Crystal record: Ba2Sc2Ag2Te5Se (Amm2)

This crystal was derived from BaYAgSe3 (Cmcm) by replacing Y by Sc, then replacing 83.3% of the Se by Te in an ordered pattern.

Our DFT code relaxed the cell in r2SCAN, with our DFT code's soft PAW datasets, plane waves to 500 eV, Gaussian smearing of 0.02 eV. That geometry also served for the hybrid HSE06 (our DFT code). A copy was also relaxed with PBEsol (our DFT code).

Computing times, on virtual CPUs of a shared Intel Xeon server
Method | k-points | One run
r2SCAN (our DFT code) | 6×6×3 | 3.2 min on 2 CPUs
PBEsol (our DFT code) | 6×6×3 | 3 min on 1 CPU
r2SCAN+D3(BJ)-ATM (our DFT code) | 6×6×3 | 3.3 min on 1 CPU
HSE06 (our DFT code) | 4×4×1 | 90 s on 2 CPUs
DD-PBE0 (VASP) | 4×4×1 | not given
One run is the wall time to compute the 12-atom cell from scratch, at fixed geometry with those k-points, plus any analysis of its bands, orbitals and charges, which differs between methods. One run of DD-PBE0 (VASP) leaves out the run for its permittivity.

Spin-orbit coupling is left out of the properties listed below, though the crystal holds Te.

{"space_group": "Amm2 (No. 38)", "abc_angstrom": [11.025, 4.413, 14.79], "angles": [90, 90, 90], "sites": [["Te", "2b", 0.5, 0, 0.0744], ["Se", "2a", 0, 0, 0.9274], ["Te", "4c", 0.2887, 0, 0.3651], ["Te", "4c", 0.2035, 0, 0.6342], ["Sc", "4c", 0.2383, 0, 0.9985], ["Ag", "2b", 0.5, 0, 0.4641], ["Ag", "2a", 0, 0, 0.5278], ["Ba", "2b", 0.5, 0, 0.7545], ["Ba", "2a", 0, 0, 0.256]]}

Band gap (eV): r2SCAN gives 0.75, HSE06 gives 1.15, PBEsol gives 0.30
Formation energy (eV/atom): r2SCAN gives −1.405, PBEsol gives −1.209
Volume per atom (Å³): r2SCAN gives 29.98, PBEsol gives 28.34
Bulk modulus (GPa): PBEsol gives 45
Harmonic-mean electron mass (m_e): r2SCAN gives 0.638, PBEsol gives 0.594
Harmonic-mean hole mass (m_e): r2SCAN gives 0.34, PBEsol gives 0.27

In r2SCAN the gap is indirect; the valence edge is mainly Te p; the conduction edge is mainly Sc d.

At 0 K, r2SCAN finds no imaginary vibration at the zone centre.